Crystal record: SrTi3O6 (P4/mmm)

The starting structure is that of LaAlO3 (Pm-3m), with La replaced by equal parts of Sr and Ti and Al replaced by Ti in one ordered arrangement.

How was it computed?
The geometry is from PBEsol (our DFT code, 420 eV cutoff) under symmetry constraints. Single-point runs followed with PBE+U (VASP; U = 4.2 eV on Ti d). Values from the machine-learned potential MACE-MPA-0 follow a separate relaxation.

Computing times, on virtual CPUs of a shared Intel Xeon (Granite Rapids) server
Method | k-points | One run
PBEsol (our DFT code) | 8×8×4 | 77 s on 1 CPU
PBE+U (VASP) | 8×8×4 | not given
r2SCAN+rVV10 (our DFT code) | 8×8×4 | 97 s on 2 CPUs
HSE06 (our DFT code) | 4×4×2 | 2.7 min on 2 CPUs
MACE-MPA-0 | n/a | under 1 s on 1 CPU
One run is the wall time to compute the 10-atom cell from scratch, at fixed geometry with those k-points, plus any analysis of its bands, orbitals and charges, which differs between methods.

A machine-learned potential finds that this structure, once disturbed, distorts and gains at least 209 meV per atom. Bulk SrTi3O6 was computed with parallel spins. At its relaxed geometry under PBEsol, the lower of two antiparallel starts ends about 15 meV per magnetic atom higher, and no other order was tried.

What does the calculation predict?
Method | Band gap (eV) | Formation energy (eV/atom) | Spin moment per atom (μB) | Volume per atom (Å³)
PBEsol | 0.00 | −2.766 | 0.19 | 11.33
PBE+U | 1.04 | n/a | 0.20 | n/a
MACE-MPA-0 | n/a | −2.832 | n/a | 11.92

It has no band gap in PBEsol, and the states at the Fermi level are mainly Ti d. Local-orbital PBE in the program CP2K has no result, as it didn't converge within the allowed steps.

What is known of its stability?
At 0 K, MACE-MPA-0 finds it unstable, with imaginary vibration at the zone centre (down to 186i cm⁻¹).

Where are the atoms?
The crystal is tetragonal, P4/mmm (No. 123), with a = 3.846 Å, c = 7.660 Å. Its sites are O 4i (0, 1/2, 0.265), 1a (0, 0, 0), 1b (0, 0, 1/2); Ti 2g (0, 0, 0.256), 1d (1/2, 1/2, 1/2); Sr 1c (1/2, 1/2, 0).